Relaxed structures: W9TlSi17

A second Tl atom was put on Si sites at different distances from the first, in Tl-doped WSi2. All runs used one cell of 27 atoms, in which the atoms and the lattice relaxed.

W9TlSi17 (C2), relaxed in r2SCAN:
{"group": "C2", "cell": {"a": 13.955, "b": 8.042, "c": 8.134, "beta": 125.43}, "sites": [["Si", "2a", 0, 0.1729, 0], ["Si", "4c", 0.026, 0.4161, 0.3336], ["Si", "4c", 0.0291, 0.0805, 0.332], ["Si", "4c", 0.1352, 0.5784, 0.6662], ["Si", "4c", 0.1412, 0.9209, 0.6656], ["Si", "4c", 0.1671, 0.3346, 0.0003], ["Si", "4c", 0.1676, 0.6612, 0.9961], ["Si", "4c", 0.1942, 0.5836, 0.329], ["Si", "4c", 0.2009, 0.9243, 0.3457], ["Tl", "2a", 0, 0.8371, 0], ["W", "2a", 0, 0.4877, 0], ["W", "4c", 0.0302, 0.7459, 0.3474], ["W", "4c", 0.1395, 0.2496, 0.6659], ["W", "4c", 0.1731, 0.0068, 0], ["W", "4c", 0.1947, 0.2492, 0.3352]]}

W9TlSi17 (C2), relaxed in PBEsol:
{"group": "C2", "cell": {"a": 13.934, "b": 8.032, "c": 8.123, "beta": 125.43}, "sites": [["Si", "2a", 0, 0.1723, 0], ["Si", "4c", 0.0261, 0.4161, 0.3335], ["Si", "4c", 0.029, 0.0806, 0.3321], ["Si", "4c", 0.1355, 0.5786, 0.6664], ["Si", "4c", 0.1411, 0.9207, 0.6658], ["Si", "4c", 0.1671, 0.3345, 0.0002], ["Si", "4c", 0.1673, 0.6617, 0.9961], ["Si", "4c", 0.1941, 0.5837, 0.329], ["Si", "4c", 0.2007, 0.924, 0.3452], ["Tl", "2a", 0, 0.8368, 0], ["W", "2a", 0, 0.4877, 0], ["W", "4c", 0.0302, 0.7461, 0.3473], ["W", "4c", 0.1395, 0.2496, 0.666], ["W", "4c", 0.1729, 0.0067, 0.9999], ["W", "4c", 0.1947, 0.2493, 0.3352]]}

W9Tl2Si16 (P1), close pair, relaxed in r2SCAN:
27
Lattice="7.0748 4.084 0.0661 7.0751 -4.0842 0.0356 -4.7656 -0.025 -6.674" pbc="T T T"
Si 4.714 -1.348 -6.581
Si 2.285 2.663 -6.578
Si 1.124 -0.673 -4.436
Si 5.759 -0.65 -4.408
Si -1.172 0.646 -4.428
Si 3.51 0.665 -4.401
W 1.177 1.91 -4.399
W 5.777 2.085 -4.378
Si 3.545 3.364 -4.406
W 3.594 -1.977 -4.324
Tl 8.179 0.605 -4.287
W 5.844 -1.998 -2.293
Si 1.222 0.587 -2.273
Si 3.59 -0.639 -2.177
Si 10.523 0.637 -2.17
Si 5.843 0.691 -2.172
W 3.5 2.024 -2.177
Si 5.92 3.428 -2.155
Si 8.27 -0.779 -2.055
W 8.244 2.111 -2.034
Tl 7.108 -2.736 -0.009
Si 4.69 -1.314 0.003
W 11.665 -0.07 -0.015
W 2.466 -0.024 0.017
W 7.059 0.089 0.041
Si 4.719 1.339 0.029
Si 9.445 1.338 0.069

W9Tl2Si16 (P1), close pair, relaxed in PBEsol:
27
Lattice="7.0593 4.0757 0.0651 7.0608 -4.078 0.0355 -4.7551 -0.0235 -6.6619" pbc="T T T"
Si 4.7 -1.346 -6.571
Si 2.283 2.666 -6.567
Si 1.121 -0.677 -4.429
Si 5.755 -0.65 -4.402
Si -1.172 0.647 -4.422
Si 3.504 0.663 -4.392
W 1.171 1.91 -4.392
W 5.765 2.08 -4.371
Si 3.533 3.361 -4.396
W 3.587 -1.977 -4.317
Tl 8.162 0.606 -4.282
W 5.832 -1.998 -2.288
Si 1.218 0.588 -2.267
Si 3.58 -0.642 -2.173
Si 10.504 0.637 -2.166
Si 5.836 0.689 -2.168
W 3.494 2.02 -2.172
Si 5.906 3.419 -2.153
Si 8.249 -0.777 -2.056
W 8.227 2.106 -2.033
Tl 7.093 -2.729 -0.01
Si 4.683 -1.317 0.003
W 11.644 -0.07 -0.015
W 2.458 -0.025 0.018
W 7.047 0.087 0.044
Si 4.709 1.337 0.029
Si 9.424 1.334 0.069

W9Tl2Si16 (C2), middle pair, relaxed in r2SCAN:
{"group": "C2", "cell": {"a": 14.104, "b": 8.194, "c": 8.123, "beta": 125.15}, "sites": [["Si", "2a", 0, 0.2942, 0], ["Si", "2a", 0, 0.6101, 0], ["Si", "4c", 0.0249, 0.8436, 0.3208], ["Si", "4c", 0.0315, 0.5248, 0.3334], ["Si", "4c", 0.1413, 0.3679, 0.6629], ["Si", "4c", 0.1647, 0.1075, 0.0098], ["Si", "4c", 0.1696, 0.7798, 0.0036], ["Si", "4c", 0.1908, 0.3628, 0.3284], ["Si", "4c", 0.1947, 0.0277, 0.3362], ["Tl", "4c", 0.1342, 0.0267, 0.6627], ["W", "2a", 0, 0.9425, 0], ["W", "4c", 0.0305, 0.2083, 0.3169], ["W", "4c", 0.1392, 0.6828, 0.6682], ["W", "4c", 0.1599, 0.4432, 0.9857], ["W", "4c", 0.1893, 0.7016, 0.3339]]}

W9Tl2Si16 (C2), middle pair, relaxed in PBEsol:
{"group": "C2", "cell": {"a": 14.078, "b": 8.173, "c": 8.111, "beta": 125.14}, "sites": [["Si", "2a", 0, 0.2933, 0], ["Si", "2a", 0, 0.6102, 0], ["Si", "4c", 0.0248, 0.8452, 0.3215], ["Si", "4c", 0.0315, 0.525, 0.3336], ["Si", "4c", 0.141, 0.3672, 0.6627], ["Si", "4c", 0.1648, 0.1076, 0.0097], ["Si", "4c", 0.1696, 0.7795, 0.0036], ["Si", "4c", 0.1912, 0.3627, 0.3285], ["Si", "4c", 0.1947, 0.0275, 0.3363], ["Tl", "4c", 0.1348, 0.027, 0.6634], ["W", "2a", 0, 0.9427, 0], ["W", "4c", 0.0304, 0.2077, 0.3173], ["W", "4c", 0.1392, 0.6831, 0.6681], ["W", "4c", 0.1598, 0.443, 0.9853], ["W", "4c", 0.1894, 0.7015, 0.3341]]}

W9Tl2Si16 (P1), far pair, relaxed in r2SCAN:
27
Lattice="7.0775 4.077 0.0514 7.0745 -4.0719 0.0601 -4.771 0.0055 -6.6887" pbc="T T T"
W -2.331 -0.018 -6.667
Tl 2.285 -2.732 -6.622
Si 4.677 -1.291 -6.587
Si -0.122 1.392 -6.568
Si 2.321 2.67 -6.631
W 2.388 0.093 -6.493
Si -1.186 0.618 -4.45
W 5.886 2.1 -4.497
Si 1.116 -0.671 -4.447
Si 5.818 -0.707 -4.446
Si 3.586 0.693 -4.368
W 1.137 2.072 -4.41
Si 3.458 3.435 -4.439
W 3.554 -2.016 -4.317
Si 8.176 0.64 -4.284
W 5.827 -2.12 -2.29
Si 1.185 0.635 -2.295
Si 3.489 -0.676 -2.196
W 3.412 2.077 -2.206
W 8.327 2.096 -2.158
Si 5.919 3.456 -2.182
Si 8.286 -0.688 -2.105
Si 10.565 0.637 -2.148
Tl 5.863 0.686 -2.146
Si 4.692 -1.279 -0.028
W 11.709 -0.069 0.07
Si 9.454 1.343 0.071

W9Tl2Si16 (P1), far pair, relaxed in PBEsol:
27
Lattice="7.0635 4.0712 0.0508 7.0595 -4.0642 0.0588 -4.7604 0.0042 -6.6765" pbc="T T T"
W -2.326 -0.018 -6.656
Tl 2.281 -2.725 -6.612
Si 4.663 -1.292 -6.576
Si -0.115 1.387 -6.56
Si 2.315 2.671 -6.621
W 2.382 0.092 -6.484
W 5.872 2.097 -4.489
Si 1.116 -0.672 -4.438
Si 5.808 -0.704 -4.437
Si -1.184 0.617 -4.444
Si 3.574 0.694 -4.359
W 1.136 2.068 -4.401
Si 3.455 3.426 -4.429
W 3.545 -2.013 -4.311
Si 8.161 0.641 -4.281
W 5.815 -2.115 -2.287
Si 1.182 0.634 -2.287
Si 3.488 -0.674 -2.191
W 3.408 2.074 -2.198
W 8.309 2.092 -2.154
Si 5.905 3.445 -2.18
Si 8.264 -0.685 -2.102
Si 10.544 0.638 -2.144
Tl 5.854 0.685 -2.145
Si 4.689 -1.28 -0.027
W 11.687 -0.066 0.069
Si 9.434 1.343 0.068
